Relaxed structures: Sc2ZrGa2

The outermost plane of Ga on both faces of a (101) film of Sc2ZrGa2 was replaced by Al, In or Sn. The film has 40 atoms in its cell. They relaxed, at the in-plane lattice that an earlier step gave it.

A (101) film of Sc2ZrGa2, about 12 Å thick (on the ordered crystal's own axes), relaxed in PBEsol:
40
Lattice="7.5851 0 0 0 8.302 0 0 0 24.8556" pbc="T T F"
Sc 5.204 5.764 6.687
Ga 0.99 1.942 6.94
Zr 3.767 2.888 7.211
Ga 6.625 3.558 7.443
Sc 2.587 8.148 7.519
Ga 2.765 5.426 7.893
Sc 6.201 0.84 8.059
Zr 7.557 6.21 8.725
Ga 4.724 7.099 9.035
Sc 1.388 3.41 9.236
Ga 0.956 0.6 9.585
Sc 5.033 4.345 9.559
Zr 3.787 1.491 9.893
Ga 6.636 2.299 10.542
Sc 2.392 6.761 10.585
Sc 6.311 7.858 11.084
Ga 2.857 3.99 11.429
Zr 7.57 4.959 11.512
Ga 4.73 5.818 11.982
Sc 1.356 1.885 12.157
Sc 5.148 3.074 12.698
Ga 0.937 7.443 12.873
Zr 3.777 8.301 13.344
Ga 6.649 0.968 13.427
Sc 2.519 5.402 13.772
Ga 2.844 2.66 14.313
Sc 6.185 6.499 14.27
Zr 7.579 3.467 14.962
Sc 1.24 0.614 15.296
Ga 4.748 4.358 15.271
Sc 5.181 1.548 15.619
Ga 0.932 6.162 15.821
Zr 3.764 7.051 16.131
Sc 2.408 4.118 16.796
Ga 6.558 7.835 16.962
Sc 6.38 5.112 17.337
Ga 2.832 1.401 17.412
Zr 7.559 2.071 17.645
Ga 4.783 3.016 17.916
Sc 1.412 7.496 18.169

A (101) film of Sc2ZrGa2, about 12 Å thick (on the ordered crystal's own axes), relaxed in r2SCAN:
40
Lattice="7.5851 0 0 0 8.302 0 0 0 24.8556" pbc="T T F"
Sc 5.198 5.851 6.532
Ga 0.989 2.025 6.825
Zr 3.758 2.962 7.073
Ga 6.615 3.645 7.289
Sc 2.559 8.207 7.408
Ga 2.771 5.483 7.779
Sc 6.226 0.937 7.98
Zr 7.57 6.255 8.614
Ga 4.742 7.176 8.88
Sc 1.394 3.451 9.185
Ga 0.96 0.628 9.528
Sc 5.029 4.398 9.493
Zr 3.783 1.522 9.829
Ga 6.628 2.335 10.519
Sc 2.426 6.79 10.529
Sc 6.284 7.873 11.021
Ga 2.856 4.018 11.423
Zr 7.57 4.965 11.514
Ga 4.729 5.815 12.016
Sc 1.351 1.892 12.139
Sc 5.144 3.066 12.717
Ga 0.936 7.446 12.84
Zr 3.777 8.295 13.342
Ga 6.649 0.94 13.432
Sc 2.491 5.387 13.834
Ga 2.835 2.623 14.337
Sc 6.218 6.47 14.326
Zr 7.575 3.437 15.026
Ga 4.753 4.331 15.328
Sc 1.236 0.561 15.363
Sc 5.186 1.508 15.67
Ga 0.949 6.084 15.976
Zr 3.778 7.005 16.242
Sc 2.433 4.022 16.876
Ga 6.564 7.777 17.077
Sc 6.352 5.053 17.447
Ga 2.823 1.314 17.567
Zr 7.55 1.996 17.783
Ga 4.781 2.933 18.031
Sc 1.405 7.409 18.323

A (101) film of Sc2ZrGa2, about 12 Å thick (on the ordered crystal's own axes), with Al for the outermost Ga, relaxed in PBEsol:
40
Lattice="7.5851 0 0 0 8.302 0 0 0 24.4842" pbc="T T F"
Sc 5.207 5.774 6.506
Al 0.96 1.947 6.679
Zr 3.776 2.882 7.032
Ga 6.618 3.556 7.276
Sc 2.636 8.141 7.332
Ga 2.772 5.419 7.716
Sc 6.16 0.837 7.897
Zr 7.568 6.21 8.522
Ga 4.728 7.072 8.887
Sc 1.388 3.403 9.054
Ga 0.952 0.605 9.346
Sc 5.031 4.334 9.382
Zr 3.783 1.487 9.716
Ga 6.636 2.296 10.363
Sc 2.375 6.769 10.406
Sc 6.339 7.857 10.9
Ga 2.853 3.987 11.246
Zr 7.569 4.959 11.32
Ga 4.725 5.832 11.773
Sc 1.362 1.869 11.963
Sc 5.155 3.09 12.521
Ga 0.932 7.428 12.711
Zr 3.776 0 13.165
Ga 6.646 0.971 13.238
Sc 2.546 5.404 13.584
Ga 2.843 2.662 14.121
Sc 6.168 6.491 14.078
Zr 7.575 3.471 14.768
Sc 1.239 0.624 15.102
Ga 4.744 4.353 15.139
Sc 5.18 1.556 15.43
Ga 0.935 6.188 15.597
Zr 3.775 7.051 15.962
Sc 2.367 4.121 16.587
Ga 6.565 7.841 16.768
Ga 2.826 1.402 17.208
Sc 6.429 5.12 17.152
Zr 7.568 2.076 17.452
Al 4.753 3.012 17.805
Sc 1.415 7.486 17.978

A (101) film of Sc2ZrGa2, about 12 Å thick (on the ordered crystal's own axes), with Al for the outermost Ga, relaxed in r2SCAN:
40
Lattice="7.5851 0 0 0 8.302 0 0 0 24.4842" pbc="T T F"
Sc 5.201 5.852 6.353
Al 0.96 2.031 6.565
Zr 3.772 2.946 6.893
Ga 6.608 3.633 7.129
Sc 2.602 8.193 7.221
Ga 2.778 5.468 7.601
Sc 6.19 0.923 7.817
Zr 7.581 6.25 8.412
Ga 4.745 7.144 8.731
Sc 1.394 3.439 9.005
Ga 0.958 0.628 9.293
Sc 5.027 4.383 9.318
Zr 3.779 1.513 9.652
Ga 6.625 2.327 10.34
Sc 2.409 6.793 10.35
Sc 6.307 7.867 10.839
Ga 2.853 4.014 11.243
Zr 7.568 4.963 11.322
Ga 4.724 5.824 11.811
Sc 1.356 1.878 11.945
Sc 5.149 3.08 12.539
Ga 0.931 7.436 12.673
Ga 6.645 0.945 13.241
Zr 3.775 8.297 13.163
Sc 2.514 5.394 13.645
Ga 2.833 2.632 14.144
Sc 6.202 6.467 14.134
Zr 7.572 3.445 14.833
Sc 1.234 0.576 15.166
Ga 4.75 4.33 15.191
Sc 5.186 1.52 15.479
Ga 0.952 6.116 15.753
Zr 3.788 7.011 16.072
Sc 2.397 4.035 16.667
Ga 6.571 7.793 16.883
Sc 6.395 5.067 17.264
Ga 2.815 1.325 17.355
Zr 7.564 2.012 17.591
Al 4.752 2.928 17.92
Sc 1.408 7.409 18.131

A (101) film of Sc2ZrGa2, about 12 Å thick (on the ordered crystal's own axes), with In for the outermost Ga, relaxed in PBEsol:
40
Lattice="7.5851 0 0 0 8.302 0 0 0 24.4842" pbc="T T F"
In 0.927 1.933 6.4
Sc 5.204 5.812 6.504
Zr 3.808 2.895 7.023
Ga 6.586 3.603 7.289
Sc 2.645 8.136 7.361
Ga 2.779 5.413 7.721
Sc 6.152 0.847 7.912
Zr 7.581 6.217 8.521
Ga 4.743 7.072 8.9
Sc 1.389 3.366 9.015
Ga 0.954 0.579 9.382
Sc 5.026 4.333 9.398
Zr 3.787 1.485 9.723
Ga 6.639 2.301 10.364
Sc 2.391 6.755 10.409
Sc 6.331 7.864 10.92
Ga 2.839 3.978 11.225
Zr 7.571 4.959 11.306
Ga 4.732 5.83 11.787
Sc 1.353 1.873 11.973
Sc 5.145 3.085 12.511
Ga 0.94 7.431 12.697
Zr 3.778 -0.001 13.179
Ga 6.632 0.98 13.26
Sc 2.539 5.397 13.564
Ga 2.847 2.657 14.12
Sc 6.183 6.505 14.075
Zr 7.579 3.473 14.762
Sc 1.233 0.626 15.086
Ga 4.747 4.379 15.103
Sc 5.181 1.592 15.47
Ga 0.951 6.188 15.584
Zr 3.788 7.043 15.963
Sc 2.359 4.111 16.573
Ga 6.572 7.848 16.763
Sc 6.438 5.125 17.123
Ga 2.794 1.356 17.195
Zr 0.015 2.063 17.461
Sc 1.412 7.448 17.98
In 4.719 3.026 18.084

A (101) film of Sc2ZrGa2, about 12 Å thick (on the ordered crystal's own axes), with In for the outermost Ga, relaxed in r2SCAN:
40
Lattice="7.5851 0 0 0 8.302 0 0 0 24.4842" pbc="T T F"
In 0.92 2.015 6.259
Sc 5.197 5.903 6.346
Zr 3.807 2.964 6.882
Ga 6.569 3.694 7.125
Sc 2.607 8.193 7.26
Ga 2.789 5.465 7.61
Sc 6.185 0.944 7.841
Zr 0.009 6.255 8.412
Ga 4.763 7.145 8.747
Sc 1.387 3.401 8.96
Ga 0.961 0.596 9.345
Sc 5.027 4.374 9.336
Zr 3.783 1.511 9.661
Ga 6.63 2.327 10.354
Sc 2.428 6.771 10.355
Sc 6.299 7.871 10.867
Ga 2.839 3.998 11.218
Zr 7.571 4.963 11.31
Ga 4.734 5.82 11.83
Sc 1.346 1.882 11.959
Sc 5.138 3.077 12.526
Ga 0.942 7.44 12.654
Zr 3.779 8.298 13.175
Ga 6.631 0.96 13.266
Sc 2.506 5.39 13.617
Ga 2.838 2.632 14.131
Sc 6.22 6.489 14.13
Zr 7.576 3.448 14.823
Sc 1.235 0.585 15.148
Ga 4.754 4.362 15.139
Sc 5.179 1.558 15.524
Ga 0.971 6.115 15.737
Zr 3.802 7.006 16.072
Sc 2.392 4.014 16.643
Ga 6.581 7.795 16.875
Sc 6.4 5.068 17.224
Ga 2.777 1.265 17.359
Zr 0.014 1.994 17.602
Sc 1.404 7.357 18.139
In 4.712 2.943 18.226

A (101) film of Sc2ZrGa2, about 12 Å thick (on the ordered crystal's own axes), with Sn for the outermost Ga, relaxed in PBEsol:
40
Lattice="7.5851 0 0 0 8.302 0 0 0 24.4842" pbc="T T F"
Sn 0.896 1.836 6.512
Sc 5.179 5.812 6.514
Zr 3.759 2.89 7.043
Ga 6.585 3.607 7.226
Sc 2.687 8.111 7.372
Ga 2.775 5.402 7.754
Sc 6.124 0.847 7.898
Zr 7.578 6.195 8.527
Ga 4.748 7.055 8.924
Sc 1.371 3.368 9.037
Ga 0.956 0.576 9.367
Sc 5.055 4.32 9.382
Zr 3.795 1.482 9.749
Ga 6.639 2.284 10.382
Sc 2.385 6.761 10.417
Sc 6.357 7.854 10.919
Ga 2.859 3.979 11.227
Zr 7.584 4.952 11.318
Ga 4.739 5.829 11.767
Sc 1.363 1.871 11.962
Sc 5.156 3.088 12.523
Ga 0.946 7.431 12.718
Zr 3.792 0.007 13.166
Ga 6.652 0.979 13.257
Sc 2.564 5.407 13.565
Ga 2.846 2.674 14.102
Sc 6.177 6.499 14.067
Zr 0.002 3.477 14.735
Sc 1.263 0.639 15.102
Ga 4.749 4.383 15.118
Sc 5.163 1.59 15.447
Ga 0.956 6.205 15.56
Zr 3.785 7.065 15.957
Sc 2.332 4.112 16.586
Ga 6.568 7.858 16.73
Sc 6.48 5.149 17.112
Ga 2.792 1.351 17.259
Zr 7.552 2.069 17.441
Sn 4.689 3.123 17.972
Sc 1.387 7.448 17.971

A (101) film of Sc2ZrGa2, about 12 Å thick (on the ordered crystal's own axes), with Sn for the outermost Ga, relaxed in r2SCAN:
40
Lattice="7.5851 0 0 0 8.302 0 0 0 24.4842" pbc="T T F"
Sc 5.165 5.896 6.347
Sn 0.89 1.915 6.384
Zr 3.75 2.967 6.9
Ga 6.558 3.691 7.049
Sc 2.665 8.171 7.278
Ga 2.791 5.457 7.659
Sc 6.146 0.937 7.82
Zr 0.014 6.229 8.407
Ga 4.775 7.116 8.77
Sc 1.369 3.4 8.99
Ga 0.96 0.591 9.325
Sc 5.061 4.36 9.325
Zr 3.794 1.507 9.693
Ga 6.63 2.306 10.368
Sc 2.42 6.78 10.366
Sc 6.327 7.856 10.863
Ga 2.857 4.001 11.225
Zr 7.583 4.957 11.315
Ga 4.738 5.82 11.807
Sc 1.358 1.878 11.946
Sc 5.15 3.08 12.538
Ga 0.946 7.441 12.677
Zr 3.79 0.001 13.169
Ga 6.65 0.958 13.259
Sc 2.535 5.404 13.622
Ga 2.838 2.652 14.116
Sc 6.213 6.481 14.118
Zr 0.002 3.451 14.791
Sc 1.269 0.598 15.159
Ga 4.752 4.367 15.159
Sc 5.161 1.558 15.495
Ga 0.983 6.145 15.714
Zr 3.807 7.032 16.077
Sc 2.353 4.021 16.664
Ga 6.584 7.803 16.825
Sc 6.458 5.089 17.206
Ga 2.765 1.268 17.435
Zr 7.543 1.991 17.585
Sn 4.682 3.043 18.1
Sc 1.373 7.365 18.137
